Relaxed structures: TaB2

Superlattices of TaB2 and NbB2 were built with (0001) interfaces. Each has n planes of Ta and then n of Nb, and n was varied. Each stands free: its atoms and lattice relaxed, so the two kinds of layer share one in-plane lattice. The two pure crystals are given unstrained, in the same structure.

TaB2 (P6/mmm), relaxed in BEEF-vdW (VASP):
{"group": "P6/mmm", "cell": {"a": 3.099, "c": 3.328}, "sites": [["B", "2d", "1/3", "2/3", 0.5], ["Ta", "1a", 0, 0, 0]]}

TaB2 (P6/mmm), relaxed in r2SCAN+SOC (our DFT code):
{"group": "P6/mmm", "cell": {"a": 3.089, "c": 3.305}, "sites": [["B", "2d", "1/3", "2/3", 0.5], ["Ta", "1a", 0, 0, 0]]}

TaB2 (P6/mmm), relaxed in HSE06 (our DFT code):
{"group": "P6/mmm", "cell": {"a": 3.084, "c": 3.304}, "sites": [["B", "2d", "1/3", "2/3", 0.5], ["Ta", "1a", 0, 0, 0]]}

TaNbB4 (P6/mmm), 1 + 1 superlattice, relaxed in r2SCAN (our DFT code):
{"group": "P6/mmm", "cell": {"a": 3.095, "c": 6.633}, "sites": [["B", "4h", "1/3", "2/3", 0.2521], ["Nb", "1a", 0, 0, 0], ["Ta", "1b", 0, 0, 0.5]]}

TaNbB4 (P6/mmm), 1 + 1 superlattice, relaxed in PBEsol (our DFT code):
{"group": "P6/mmm", "cell": {"a": 3.09, "c": 6.575}, "sites": [["B", "4h", "1/3", "2/3", 0.2516], ["Nb", "1a", 0, 0, 0], ["Ta", "1b", 0, 0, 0.5]]}

TaNbB4 (P6/mmm), 1 + 1 superlattice, relaxed in BEEF-vdW (VASP):
{"group": "P6/mmm", "cell": {"a": 3.102, "c": 6.66}, "sites": [["B", "4h", "1/3", "2/3", 0.2514], ["Nb", "1a", 0, 0, 0], ["Ta", "1b", 0, 0, 0.5]]}

TaNbB4 (P6/mmm), 1 + 1 superlattice, relaxed in r2SCAN+SOC (our DFT code):
{"group": "P6/mmm", "cell": {"a": 3.094, "c": 6.636}, "sites": [["B", "4h", "1/3", "2/3", 0.2521], ["Nb", "1a", 0, 0, 0], ["Ta", "1b", 0, 0, 0.5]]}

TaNbB4 (P6/mmm), 1 + 1 superlattice, relaxed in HSE06 (our DFT code):
{"group": "P6/mmm", "cell": {"a": 3.09, "c": 6.596}, "sites": [["B", "4h", "1/3", "2/3", 0.2512], ["Nb", "1a", 0, 0, 0], ["Ta", "1b", 0, 0, 0.5]]}

TaNbB4 (P6/mmm), 2 + 2 superlattice, relaxed in r2SCAN (our DFT code):
{"group": "P6/mmm", "cell": {"a": 3.093, "c": 13.291}, "sites": [["B", "2c", "1/3", "2/3", 0], ["B", "2d", "1/3", "2/3", 0.5], ["B", "4h", "1/3", "2/3", 0.2518], ["Nb", "2e", 0, 0, 0.1261], ["Ta", "2e", 0, 0, 0.3761]]}

TaNbB4 (P6/mmm), 2 + 2 superlattice, relaxed in PBEsol (our DFT code):
{"group": "P6/mmm", "cell": {"a": 3.088, "c": 13.172}, "sites": [["B", "2c", "1/3", "2/3", 0], ["B", "2d", "1/3", "2/3", 0.5], ["B", "4h", "1/3", "2/3", 0.2512], ["Nb", "2e", 0, 0, 0.1256], ["Ta", "2e", 0, 0, 0.3756]]}

TaNbB4 (P6/mmm), 2 + 2 superlattice, relaxed in BEEF-vdW (VASP):
{"group": "P6/mmm", "cell": {"a": 3.1, "c": 13.339}, "sites": [["B", "2c", "1/3", "2/3", 0], ["B", "2d", "1/3", "2/3", 0.5], ["B", "4h", "1/3", "2/3", 0.251], ["Nb", "2e", 0, 0, 0.1255], ["Ta", "2e", 0, 0, 0.3755]]}

TaNbB4 (P6/mmm), 2 + 2 superlattice, relaxed in HSE06 (our DFT code):
{"group": "P6/mmm", "cell": {"a": 3.088, "c": 13.204}, "sites": [["B", "2c", "1/3", "2/3", 0], ["B", "2d", "1/3", "2/3", 0.5], ["B", "4h", "1/3", "2/3", 0.2508], ["Nb", "2e", 0, 0, 0.1254], ["Ta", "2e", 0, 0, 0.3754]]}

NbB2 (P6/mmm), relaxed in BEEF-vdW (VASP):
{"group": "P6/mmm", "cell": {"a": 3.107, "c": 3.328}, "sites": [["B", "2d", "1/3", "2/3", 0.5], ["Nb", "1a", 0, 0, 0]]}

NbB2 (P6/mmm), relaxed in r2SCAN+SOC (our DFT code):
{"group": "P6/mmm", "cell": {"a": 3.103, "c": 3.321}, "sites": [["B", "2d", "1/3", "2/3", 0.5], ["Nb", "1a", 0, 0, 0]]}
